Relaxed structures: Ta2AsP

Biaxial strain was applied to Ta2AsP in the (001) plane. Positive strain is tensile. Indices refer to the conventional cell of the ordered crystal (Imm2). On the tetragonal axes of the simpler crystal in which P and As aren't told apart, (001) is of the type {001}. The atoms and the rest of the lattice relaxed, so that the only stress is the imposed one.

Ta2AsP (Imm2), -0.75% biaxial strain in the (001) plane, relaxed in PBE (VASP):
{"group": "Imm2", "cell": {"a": 3.353, "b": 3.395, "c": 11.683}, "sites": [["As", "2a", 0, 0, 0.6665], ["P", "2b", 0, 0.5, 0.9173], ["Ta", "2a", 0, 0, 0.2554], ["Ta", "2b", 0, 0.5, 0.4955]]}

Ta2AsP (Imm2), -1.5% biaxial strain in the (001) plane, relaxed in PBE (VASP):
{"group": "Imm2", "cell": {"a": 3.328, "b": 3.369, "c": 11.772}, "sites": [["As", "2a", 0, 0, 0.6661], ["P", "2b", 0, 0.5, 0.917], ["Ta", "2a", 0, 0, 0.2558], ["Ta", "2b", 0, 0.5, 0.4959]]}

Ta2AsP (Imm2), -2.25% biaxial strain in the (001) plane, relaxed in PBE (VASP):
{"group": "Imm2", "cell": {"a": 3.303, "b": 3.343, "c": 11.869}, "sites": [["As", "2b", 0, 0.5, 0.6656], ["P", "2a", 0, 0, 0.9166], ["Ta", "2a", 0, 0, 0.4962], ["Ta", "2b", 0, 0.5, 0.2563]]}

Ta2AsP (Imm2), -2.25% biaxial strain in the (001) plane, other dimensions held, relaxed in PBE (VASP):
{"group": "Imm2", "cell": {"a": 3.303, "b": 3.343, "c": 11.597}, "sites": [["As", "2b", 0, 0.5, 0.6662], ["P", "2a", 0, 0, 0.9172], ["Ta", "2a", 0, 0, 0.4958], ["Ta", "2b", 0, 0.5, 0.2555]]}
